Relaxed structures: Ba4AsS3

Biaxial strain was applied to Ba4AsS3 in the (111) plane. Positive strain is tensile. The atoms and the rest of the lattice relaxed, so that the only stress is the imposed one.

Ba4AsS3 (Pm-3m), +1.2% biaxial strain in the (111) plane, relaxed in r2SCAN (VASP):
{"group": "R-3m", "cell": {"a": 9.282, "c": 11.103}, "sites": [["As", "3b", 0, 0, 0.5], ["Ba", "3a", 0, 0, 0], ["Ba", "9e", 0, 0.5, 0], ["S", "9d", 0, 0.5, 0.5]]}

Ba4AsS3 (Pm-3m), +1.2% biaxial strain in the (111) plane, relaxed in PBEsol (VASP):
{"group": "R-3m", "cell": {"a": 9.144, "c": 10.929}, "sites": [["As", "3b", 0, 0, 0.5], ["Ba", "3a", 0, 0, 0], ["Ba", "9e", 0, 0.5, 0], ["S", "9d", 0, 0.5, 0.5]]}

Ba4AsS3 (Pm-3m), +2.4% biaxial strain in the (111) plane, relaxed in r2SCAN (VASP):
{"group": "R-3m", "cell": {"a": 9.392, "c": 10.97}, "sites": [["As", "3b", 0, 0, 0.5], ["Ba", "3a", 0, 0, 0], ["Ba", "9e", 0, 0.5, 0], ["S", "9d", 0, 0.5, 0.5]]}

Ba4AsS3 (Pm-3m), +2.4% biaxial strain in the (111) plane, relaxed in PBEsol (VASP):
{"group": "R-3m", "cell": {"a": 9.252, "c": 10.788}, "sites": [["As", "3b", 0, 0, 0.5], ["Ba", "3a", 0, 0, 0], ["Ba", "9e", 0, 0.5, 0], ["S", "9d", 0, 0.5, 0.5]]}

Ba4AsS3 (Pm-3m), +3.6% biaxial strain in the (111) plane, relaxed in r2SCAN (VASP):
{"group": "R-3m", "cell": {"a": 9.502, "c": 10.833}, "sites": [["As", "3b", 0, 0, 0.5], ["Ba", "3a", 0, 0, 0], ["Ba", "9e", 0, 0.5, 0], ["S", "9d", 0, 0.5, 0.5]]}

Ba4AsS3 (Pm-3m), +3.6% biaxial strain in the (111) plane, relaxed in PBEsol (VASP):
{"group": "R-3m", "cell": {"a": 9.361, "c": 10.642}, "sites": [["As", "3b", 0, 0, 0.5], ["Ba", "3a", 0, 0, 0], ["Ba", "9e", 0, 0.5, 0], ["S", "9d", 0, 0.5, 0.5]]}

Ba4AsS3 (Pm-3m), +3.6% biaxial strain in the (111) plane, other dimensions held, relaxed in r2SCAN (VASP):
{"group": "R-3m", "cell": {"a": 9.502, "c": 11.233}, "sites": [["As", "3b", 0, 0, 0.5], ["Ba", "3a", 0, 0, 0], ["Ba", "9e", 0, 0.5, 0], ["S", "9d", 0, 0.5, 0.5]]}

Ba4AsS3 (Pm-3m), +3.6% biaxial strain in the (111) plane, other dimensions held, relaxed in PBEsol (VASP):
{"group": "R-3m", "cell": {"a": 9.361, "c": 11.066}, "sites": [["As", "3b", 0, 0, 0.5], ["Ba", "3a", 0, 0, 0], ["Ba", "9e", 0, 0.5, 0], ["S", "9d", 0, 0.5, 0.5]]}
